Tetragonal Rh4Pt5 from first principles

The starting structure is a calculated one from the Alexandria database (agm003292290).

The geometry is from r2SCAN (our DFT code, 500 eV cutoff) under symmetry constraints. Single-point runs followed with the hybrid HSE06 (our DFT code). Values from PBEsol (our DFT code) and the machine-learned potential PET-MAD-S 1.6 follow a separate relaxation.

Computing times, on virtual CPUs of a shared AMD EPYC server
Method | k-points | One run
r2SCAN (our DFT code) | 9×9×9 | 1.7 min on 1 CPU
r2SCAN (VASP) | 9×9×9 | not given
PBEsol (our DFT code) | 9×9×9 | 71 s on 1 CPU
r2SCAN-L (VASP) | 9×9×9 | not given
TASK (VASP) | 9×9×9 | not given
r2SCAN+D3(BJ)-ATM (our DFT code) | 9×9×9 | 57 s on 1 CPU
HSE06 (our DFT code) | 9×9×9 | 84 s on 16 CPUs
PET-MAD-S 1.6 | n/a | under 1 s on 1 CPU
One run is the wall time to compute the 9-atom cell from scratch, at fixed geometry with those k-points, plus any analysis of its bands, orbitals and charges, which differs between methods.

HSE06 tends to make a metal's bands too wide and its moments too large, so a GGA is often nearer to measurement. The density of states is a broadened average over interpolated bands, and can be 20% or more from the value at the Fermi level itself. The k-mesh alone can make changes of about 3% in the density of states, so its trend here is hardly resolved.

Formation energy (eV/atom): r2SCAN gives −0.018, PBEsol gives −0.016, PET-MAD-S 1.6 gives −0.068
Volume per atom (Å³): r2SCAN gives 14.59, PBEsol gives 14.35, PET-MAD-S 1.6 gives 14.63
Bulk modulus (GPa): PBEsol gives 292, PET-MAD-S 1.6 gives 235
Density of states at E_F (states/eV per atom): r2SCAN gives 1.76, HSE06 gives 1.28, PBEsol gives 1.79
Shear modulus (GPa): PBEsol gives 121, PET-MAD-S 1.6 gives 91
Debye temperature from elasticity (K): PBEsol gives 357, PET-MAD-S 1.6 gives 311
Highest phonon at Γ (cm⁻¹): PBEsol gives 203, PET-MAD-S 1.6 gives 195

It has no band gap in r2SCAN, and the states at the Fermi level are mainly Rh d and Pt d. It has none in HSE06 either.

At 0 K, PBEsol finds no imaginary vibration at the zone centre.

{"space_group": "I4/mmm (No. 139)", "abc_angstrom": [8.231, 8.231, 3.876], "angles": [90, 90, 90], "sites": [["Rh", "8h", 0.3338, 0.3338, 0], ["Pt", "2a", 0, 0, 0], ["Pt", "8i", 0, 0.3301, 0]]}